Relaxed structures: VMn2Al

In VMn2Al, every Al atom was replaced by Si, Sn, Hf or Tl. Each began in the structure of VMn2Al, and the atoms and the lattice relaxed within its symmetry.

VMn2Si (Fm-3m), spin-polarized, relaxed in PBEsol (our DFT code):
{"group": "Fm-3m", "cell": {"a": 5.6}, "sites": [["Mn", "8c", 0.25, 0.25, 0.25], ["Si", "4a", 0, 0, 0], ["V", "4b", 0, 0, 0.5]]}

VMn2Si (Fm-3m), spin-polarized, relaxed in BLYP (VASP):
{"group": "Fm-3m", "cell": {"a": 5.735}, "sites": [["Mn", "8c", 0.25, 0.25, 0.25], ["Si", "4a", 0, 0, 0], ["V", "4b", 0, 0, 0.5]]}

VMn2Si (Fm-3m), spin-polarized, relaxed in r2SCAN (our DFT code) (doubtful):
{"group": "Fm-3m", "cell": {"a": 5.929}, "sites": [["Mn", "8c", 0.25, 0.25, 0.25], ["Si", "4a", 0, 0, 0], ["V", "4b", 0, 0, 0.5]]}

VMn2Sn (Fm-3m), spin-polarized, relaxed in PBEsol (our DFT code):
{"group": "Fm-3m", "cell": {"a": 5.94}, "sites": [["Mn", "8c", 0.25, 0.25, 0.25], ["Sn", "4a", 0, 0, 0], ["V", "4b", 0, 0, 0.5]]}

VMn2Sn (Fm-3m), spin-polarized, relaxed in r2SCAN (our DFT code) (doubtful):
{"group": "Fm-3m", "cell": {"a": 6.35}, "sites": [["Mn", "8c", 0.25, 0.25, 0.25], ["Sn", "4a", 0, 0, 0], ["V", "4b", 0, 0, 0.5]]}

VMn2Hf (Fm-3m), spin-polarized, relaxed in BLYP (VASP) (doubtful):
{"group": "Fm-3m", "cell": {"a": 6.115}, "sites": [["Hf", "4a", 0, 0, 0], ["Mn", "8c", 0.25, 0.25, 0.25], ["V", "4b", 0, 0, 0.5]]}

VMn2Hf (Fm-3m), spin-polarized, relaxed in r2SCAN (our DFT code) (doubtful):
{"group": "Fm-3m", "cell": {"a": 6.298}, "sites": [["Hf", "4a", 0, 0, 0], ["Mn", "8c", 0.25, 0.25, 0.25], ["V", "4b", 0, 0, 0.5]]}

VMn2Tl (Fm-3m), spin-polarized, unstable to distortion according to a learned potential, relaxed in BLYP (VASP) (doubtful):
{"group": "Fm-3m", "cell": {"a": 6.456}, "sites": [["Mn", "8c", 0.25, 0.25, 0.25], ["Tl", "4a", 0, 0, 0], ["V", "4b", 0, 0, 0.5]]}

VMn2Tl (Fm-3m), spin-polarized, unstable to distortion according to a learned potential, relaxed in r2SCAN (our DFT code) (doubtful):
{"group": "Fm-3m", "cell": {"a": 6.441}, "sites": [["Mn", "8c", 0.25, 0.25, 0.25], ["Tl", "4a", 0, 0, 0], ["V", "4b", 0, 0, 0.5]]}

VMn2Tl (Fm-3m), held on the lattice of VMn2Al, spin-polarized, relaxed in PBEsol (our DFT code) (doubtful):
{"group": "Fm-3m", "cell": {"a": 5.741}, "sites": [["Mn", "8c", 0.25, 0.25, 0.25], ["Tl", "4a", 0, 0, 0], ["V", "4b", 0, 0, 0.5]]}

VMn2Tl (Fm-3m), held on the lattice of VMn2Al, spin-polarized, relaxed in BLYP (VASP) (doubtful):
{"group": "Fm-3m", "cell": {"a": 5.873}, "sites": [["Mn", "8c", 0.25, 0.25, 0.25], ["Tl", "4a", 0, 0, 0], ["V", "4b", 0, 0, 0.5]]}

VMn2Tl (Fm-3m), held on the lattice of VMn2Al, spin-polarized, relaxed in r2SCAN (our DFT code) (doubtful):
{"group": "Fm-3m", "cell": {"a": 6.054}, "sites": [["Mn", "8c", 0.25, 0.25, 0.25], ["Tl", "4a", 0, 0, 0], ["V", "4b", 0, 0, 0.5]]}
